Relaxed structures: Hf3Sn2S5Se5

In Hf3Sn2S5Se5, one Sn atom in 6 (site 2 of 2) was replaced by Cr, Ga or In. All runs used one cell of 45 atoms, in which the atoms and the lattice relaxed.

Hf3Sn2S5Se5 (P3m1), relaxed in r2SCAN+rVV10:
{"group": "P3m1", "cell": {"a": 3.71, "c": 30.39}, "sites": [["Hf", "1a", 0, 0, 0.3996], ["Hf", "1a", 0, 0, 0.6059], ["Hf", "1a", 0, 0, 0.999], ["S", "1b", "1/3", "2/3", 0.0451], ["S", "1b", "1/3", "2/3", 0.6513], ["S", "1b", "1/3", "2/3", 0.8541], ["S", "1c", "2/3", "1/3", 0.1438], ["S", "1c", "2/3", "1/3", 0.9528], ["Se", "1b", "1/3", "2/3", 0.2446], ["Se", "1b", "1/3", "2/3", 0.4514], ["Se", "1c", "2/3", "1/3", 0.3476], ["Se", "1c", "2/3", "1/3", 0.5533], ["Se", "1c", "2/3", "1/3", 0.7535], ["Sn", "1a", 0, 0, 0.1917], ["Sn", "1a", 0, 0, 0.8063]]}

Hf3Sn2S5Se5 (P3m1), relaxed in rVV10:
{"group": "P3m1", "cell": {"a": 3.767, "c": 30.187}, "sites": [["Hf", "1a", 0, 0, 0.001], ["Hf", "1a", 0, 0, 0.3936], ["Hf", "1a", 0, 0, 0.6007], ["S", "1b", "1/3", "2/3", 0.1437], ["S", "1b", "1/3", "2/3", 0.3478], ["S", "1b", "1/3", "2/3", 0.9543], ["S", "1c", "2/3", "1/3", 0.0477], ["S", "1c", "2/3", "1/3", 0.8583], ["Se", "1b", "1/3", "2/3", 0.5477], ["Se", "1b", "1/3", "2/3", 0.7542], ["Se", "1c", "2/3", "1/3", 0.2477], ["Se", "1c", "2/3", "1/3", 0.4475], ["Se", "1c", "2/3", "1/3", 0.6537], ["Sn", "1a", 0, 0, 0.193], ["Sn", "1a", 0, 0, 0.8089]]}

Cr substituting for Sn (site 2 of 2) in Hf3Sn2S5Se5 (P3m1), 1 in 6, spin-polarized, relaxed in r2SCAN+rVV10:
{"group": "P31m", "cell": {"a": 6.398, "c": 30.182}, "sites": [["Cr", "1a", 0, 0, 0.1882], ["Hf", "1a", 0, 0, 0.0019], ["Hf", "1a", 0, 0, 0.3971], ["Hf", "1a", 0, 0, 0.6053], ["Hf", "2b", "1/3", "2/3", 0.0018], ["Hf", "2b", "1/3", "2/3", 0.3971], ["Hf", "2b", "1/3", "2/3", 0.6053], ["S", "3c", 0, 0.3333, 0.6512], ["S", "3c", 0, 0.3334, 0.0484], ["S", "3c", 0, 0.3335, 0.8559], ["S", "3c", 0, 0.6667, 0.955], ["S", "3c", 0, 0.6807, 0.1454], ["Se", "3c", 0, 0.3098, 0.2418], ["Se", "3c", 0, 0.3332, 0.4498], ["Se", "3c", 0, 0.6664, 0.3447], ["Se", "3c", 0, 0.6667, 0.5521], ["Se", "3c", 0, 0.6669, 0.7541], ["Sn", "1a", 0, 0, 0.8077], ["Sn", "2b", "1/3", "2/3", 0.1903], ["Sn", "2b", "1/3", "2/3", 0.8075]]}

Cr substituting for Sn (site 2 of 2) in Hf3Sn2S5Se5 (P3m1), 1 in 6, spin-polarized, relaxed in rVV10:
{"group": "P31m", "cell": {"a": 6.504, "c": 29.921}, "sites": [["Cr", "1a", 0, 0, 0.184], ["Hf", "1a", 0, 0, 0.0022], ["Hf", "1a", 0, 0, 0.3965], ["Hf", "1a", 0, 0, 0.6057], ["Hf", "2b", "1/3", "2/3", 0.0022], ["Hf", "2b", "1/3", "2/3", 0.3966], ["Hf", "2b", "1/3", "2/3", 0.6057], ["S", "3c", 0, 0.3333, 0.6521], ["S", "3c", 0, 0.3333, 0.8582], ["S", "3c", 0, 0.3335, 0.0494], ["S", "3c", 0, 0.6667, 0.9549], ["S", "3c", 0, 0.6862, 0.1444], ["Se", "3c", 0, 0.3013, 0.2416], ["Se", "3c", 0, 0.3332, 0.4503], ["Se", "3c", 0, 0.6663, 0.3429], ["Se", "3c", 0, 0.6667, 0.5512], ["Se", "3c", 0, 0.6667, 0.753], ["Sn", "1a", 0, 0, 0.8083], ["Sn", "2b", "1/3", "2/3", 0.1918], ["Sn", "2b", "1/3", "2/3", 0.8083]]}

Ga substituting for Sn (site 2 of 2) in Hf3Sn2S5Se5 (P3m1), 1 in 6, spin-polarized, relaxed in r2SCAN+rVV10:
{"group": "P31m", "cell": {"a": 6.387, "c": 30.436}, "sites": [["Ga", "1a", 0, 0, 0.8134], ["Hf", "1a", 0, 0, 0.0002], ["Hf", "1a", 0, 0, 0.3941], ["Hf", "1a", 0, 0, 0.601], ["Hf", "2b", "1/3", "2/3", 0.0002], ["Hf", "2b", "1/3", "2/3", 0.3941], ["Hf", "2b", "1/3", "2/3", 0.6009], ["S", "3c", 0, 0.3258, 0.8553], ["S", "3c", 0, "1/3", 0.0467], ["S", "3c", 0, 0.6662, 0.1453], ["S", "3c", 0, 0.6666, 0.9539], ["S", "3c", 0, 0.6667, 0.3486], ["Se", "3c", 0, 0.3326, 0.2464], ["Se", "3c", 0, 0.3333, 0.447], ["Se", "3c", 0, 0.3336, 0.653], ["Se", "3c", 0, 0.6668, 0.5486], ["Se", "3c", 0, 0.6809, 0.7561], ["Sn", "1a", 0, 0, 0.193], ["Sn", "2b", "1/3", "2/3", 0.1934], ["Sn", "2b", "1/3", "2/3", 0.8092]]}

Ga substituting for Sn (site 2 of 2) in Hf3Sn2S5Se5 (P3m1), 1 in 6, spin-polarized, relaxed in rVV10 (doubtful):
{"group": "P31m", "cell": {"a": 6.48, "c": 30.287}, "sites": [["Ga", "1a", 0, 0, 0.1829], ["Hf", "1a", 0, 0, 0.399], ["Hf", "1a", 0, 0, 0.6066], ["Hf", "1a", 0, 0, 0.9995], ["Hf", "2b", "1/3", "2/3", 0.3993], ["Hf", "2b", "1/3", "2/3", 0.6066], ["Hf", "2b", "1/3", "2/3", 0.9996], ["S", "3c", 0, 0.3332, 0.0464], ["S", "3c", 0, 0.3333, 0.8569], ["S", "3c", 0, 0.3333, 0.6526], ["S", "3c", 0, 0.6666, 0.9526], ["S", "3c", 0, 0.6721, 0.1421], ["Se", "3c", 0, 0.3146, 0.2448], ["Se", "3c", 0, 0.333, 0.4526], ["Se", "3c", 0, 0.6662, 0.346], ["Se", "3c", 0, 0.6666, 0.7527], ["Se", "3c", 0, 0.6667, 0.5526], ["Sn", "1a", 0, 0, 0.8075], ["Sn", "2b", "1/3", "2/3", 0.1904], ["Sn", "2b", "1/3", "2/3", 0.8075]]}

In substituting for Sn (site 2 of 2) in Hf3Sn2S5Se5 (P3m1), 1 in 6, spin-polarized, relaxed in r2SCAN+rVV10:
{"group": "P31m", "cell": {"a": 6.413, "c": 30.49}, "sites": [["Hf", "1a", 0, 0, 0.4002], ["Hf", "1a", 0, 0, 0.6062], ["Hf", "1a", 0, 0, 0.9985], ["Hf", "2b", "1/3", "2/3", 0.4002], ["Hf", "2b", "1/3", "2/3", 0.6062], ["Hf", "2b", "1/3", "2/3", 0.9986], ["In", "1a", 0, 0, 0.1877], ["S", "3c", 0, 0.3336, 0.9524], ["S", "3c", 0, 0.3442, 0.1433], ["S", "3c", 0, 0.6667, 0.6515], ["S", "3c", 0, 0.6667, 0.854], ["S", "3c", 0, 0.6671, 0.0446], ["Se", "3c", 0, 0.3332, 0.3484], ["Se", "3c", 0, 0.3333, 0.5537], ["Se", "3c", 0, 0.3334, 0.7535], ["Se", "3c", 0, 0.666, 0.2456], ["Se", "3c", 0, 0.6666, 0.4522], ["Sn", "1a", 0, 0, 0.8063], ["Sn", "2b", "1/3", "2/3", 0.1907], ["Sn", "2b", "1/3", "2/3", 0.8063]]}

In substituting for Sn (site 2 of 2) in Hf3Sn2S5Se5 (P3m1), 1 in 6, spin-polarized, relaxed in rVV10 (doubtful):
{"group": "P31m", "cell": {"a": 6.506, "c": 30.319}, "sites": [["Hf", "1a", 0, 0, 0.4002], ["Hf", "1a", 0, 0, 0.607], ["Hf", "1a", 0, 0, 0.9984], ["Hf", "2b", "1/3", "2/3", 0.4002], ["Hf", "2b", "1/3", "2/3", 0.607], ["Hf", "2b", "1/3", "2/3", 0.9985], ["In", "1a", 0, 0, 0.1857], ["S", "3c", 0, 0.3337, 0.9517], ["S", "3c", 0, 0.3446, 0.1408], ["S", "3c", 0, "2/3", 0.6526], ["S", "3c", 0, 0.6667, 0.8562], ["S", "3c", 0, 0.6672, 0.045], ["Se", "3c", 0, 0.3333, 0.3473], ["Se", "3c", 0, 0.3333, 0.5531], ["Se", "3c", 0, 0.3333, 0.7525], ["Se", "3c", 0, 0.6667, 0.4533], ["Se", "3c", 0, 0.6681, 0.2464], ["Sn", "1a", 0, 0, 0.8071], ["Sn", "2b", "1/3", "2/3", 0.1896], ["Sn", "2b", "1/3", "2/3", 0.8071]]}
